Relaxed structures: Li2MgZrO4

A uniaxial stress strained Li2MgZrO4 along [001]. Positive strain is tensile. The atoms and the rest of the lattice relaxed, so that the only stress is the imposed one.

Li2MgZrO4 (I-4m2), relaxed in r2SCAN (our DFT code):
{"group": "I-4m2", "cell": {"a": 4.209, "c": 8.955}, "sites": [["Li", "2b", 0, 0, 0.5], ["Li", "2c", 0, 0.5, 0.25], ["Mg", "2d", 0, 0.5, 0.75], ["O", "4e", 0, 0, 0.2314], ["O", "4f", 0, 0.5, 0.5137], ["Zr", "2a", 0, 0, 0]]}

Li2MgZrO4 (I-4m2), relaxed in PBEsol (our DFT code):
{"group": "I-4m2", "cell": {"a": 4.202, "c": 8.933}, "sites": [["Li", "2b", 0, 0, 0.5], ["Li", "2c", 0, 0.5, 0.25], ["Mg", "2d", 0, 0.5, 0.75], ["O", "4e", 0, 0, 0.2314], ["O", "4f", 0, 0.5, 0.5128], ["Zr", "2a", 0, 0, 0]]}

Li2MgZrO4 (I-4m2), relaxed in optB86b-vdW (VASP):
{"group": "I-4m2", "cell": {"a": 4.223, "c": 8.909}, "sites": [["Li", "2b", 0, 0, 0.5], ["Li", "2c", 0, 0.5, 0.25], ["Mg", "2d", 0, 0.5, 0.75], ["O", "4e", 0, 0, 0.2333], ["O", "4f", 0, 0.5, 0.5124], ["Zr", "2a", 0, 0, 0]]}

Li2MgZrO4 (I-4m2), -0.8% uniaxial strain along [001], relaxed in r2SCAN (our DFT code):
{"group": "I-4m2", "cell": {"a": 4.214, "c": 8.883}, "sites": [["Li", "2b", 0, 0, 0.5], ["Li", "2c", 0, 0.5, 0.25], ["Mg", "2d", 0, 0.5, 0.75], ["O", "4e", 0, 0, 0.2329], ["O", "4f", 0, 0.5, 0.5129], ["Zr", "2a", 0, 0, 0]]}

Li2MgZrO4 (I-4m2), -0.8% uniaxial strain along [001], relaxed in PBEsol (our DFT code):
{"group": "I-4m2", "cell": {"a": 4.207, "c": 8.862}, "sites": [["Li", "2b", 0, 0, 0.5], ["Li", "2c", 0, 0.5, 0.25], ["Mg", "2d", 0, 0.5, 0.75], ["O", "4e", 0, 0, 0.2329], ["O", "4f", 0, 0.5, 0.512], ["Zr", "2a", 0, 0, 0]]}

Li2MgZrO4 (I-4m2), -0.8% uniaxial strain along [001], relaxed in optB86b-vdW (VASP):
{"group": "I-4m2", "cell": {"a": 4.229, "c": 8.838}, "sites": [["Li", "2b", 0, 0, 0.5], ["Li", "2c", 0, 0.5, 0.25], ["Mg", "2d", 0, 0.5, 0.75], ["O", "4e", 0, 0, 0.2347], ["O", "4f", 0, 0.5, 0.5116], ["Zr", "2a", 0, 0, 0]]}

Li2MgZrO4 (I-4m2), +0.8% uniaxial strain along [001], relaxed in r2SCAN (our DFT code):
{"group": "I-4m2", "cell": {"a": 4.203, "c": 9.026}, "sites": [["Li", "2b", 0, 0, 0.5], ["Li", "2c", 0, 0.5, 0.25], ["Mg", "2d", 0, 0.5, 0.75], ["O", "4e", 0, 0, 0.23], ["O", "4f", 0, 0.5, 0.5145], ["Zr", "2a", 0, 0, 0]]}

Li2MgZrO4 (I-4m2), +0.8% uniaxial strain along [001], relaxed in PBEsol (our DFT code):
{"group": "I-4m2", "cell": {"a": 4.196, "c": 9.004}, "sites": [["Li", "2b", 0, 0, 0.5], ["Li", "2c", 0, 0.5, 0.25], ["Mg", "2d", 0, 0.5, 0.75], ["O", "4e", 0, 0, 0.2299], ["O", "4f", 0, 0.5, 0.5136], ["Zr", "2a", 0, 0, 0]]}

Li2MgZrO4 (I-4m2), +0.8% uniaxial strain along [001], relaxed in optB86b-vdW (VASP):
{"group": "I-4m2", "cell": {"a": 4.218, "c": 8.98}, "sites": [["Li", "2b", 0, 0, 0.5], ["Li", "2c", 0, 0.5, 0.25], ["Mg", "2d", 0, 0.5, 0.75], ["O", "4e", 0, 0, 0.2318], ["O", "4f", 0, 0.5, 0.5132], ["Zr", "2a", 0, 0, 0]]}

Li2MgZrO4 (I-4m2), +1.6% uniaxial strain along [001], relaxed in r2SCAN (our DFT code):
{"group": "I-4m2", "cell": {"a": 4.198, "c": 9.098}, "sites": [["Li", "2b", 0, 0, 0.5], ["Li", "2c", 0, 0.5, 0.25], ["Mg", "2d", 0, 0.5, 0.75], ["O", "4e", 0, 0, 0.2285], ["O", "4f", 0, 0.5, 0.5153], ["Zr", "2a", 0, 0, 0]]}

Li2MgZrO4 (I-4m2), +1.6% uniaxial strain along [001], relaxed in PBEsol (our DFT code):
{"group": "I-4m2", "cell": {"a": 4.191, "c": 9.076}, "sites": [["Li", "2b", 0, 0, 0.5], ["Li", "2c", 0, 0.5, 0.25], ["Mg", "2d", 0, 0.5, 0.75], ["O", "4e", 0, 0, 0.2284], ["O", "4f", 0, 0.5, 0.5143], ["Zr", "2a", 0, 0, 0]]}

Li2MgZrO4 (I-4m2), +1.6% uniaxial strain along [001], relaxed in optB86b-vdW (VASP):
{"group": "I-4m2", "cell": {"a": 4.213, "c": 9.052}, "sites": [["Li", "2b", 0, 0, 0.5], ["Li", "2c", 0, 0.5, 0.25], ["Mg", "2d", 0, 0.5, 0.75], ["O", "4e", 0, 0, 0.2304], ["O", "4f", 0, 0.5, 0.514], ["Zr", "2a", 0, 0, 0]]}

Li2MgZrO4 (I-4m2), +1.6% uniaxial strain along [001], other dimensions held, relaxed in r2SCAN (our DFT code):
{"group": "I-4m2", "cell": {"a": 4.209, "c": 9.098}, "sites": [["Li", "2b", 0, 0, 0.5], ["Li", "2c", 0, 0.5, 0.25], ["Mg", "2d", 0, 0.5, 0.75], ["O", "4e", 0, 0, 0.2284], ["O", "4f", 0, 0.5, 0.5152], ["Zr", "2a", 0, 0, 0]]}

Li2MgZrO4 (I-4m2), +1.6% uniaxial strain along [001], other dimensions held, relaxed in PBEsol (our DFT code):
{"group": "I-4m2", "cell": {"a": 4.201, "c": 9.076}, "sites": [["Li", "2b", 0, 0, 0.5], ["Li", "2c", 0, 0.5, 0.25], ["Mg", "2d", 0, 0.5, 0.75], ["O", "4e", 0, 0, 0.2283], ["O", "4f", 0, 0.5, 0.5143], ["Zr", "2a", 0, 0, 0]]}

Li2MgZrO4 (I-4m2), +1.6% uniaxial strain along [001], other dimensions held, relaxed in optB86b-vdW (VASP):
{"group": "I-4m2", "cell": {"a": 4.223, "c": 9.052}, "sites": [["Li", "2b", 0, 0, 0.5], ["Li", "2c", 0, 0.5, 0.25], ["Mg", "2d", 0, 0.5, 0.75], ["O", "4e", 0, 0, 0.2303], ["O", "4f", 0, 0.5, 0.5139], ["Zr", "2a", 0, 0, 0]]}
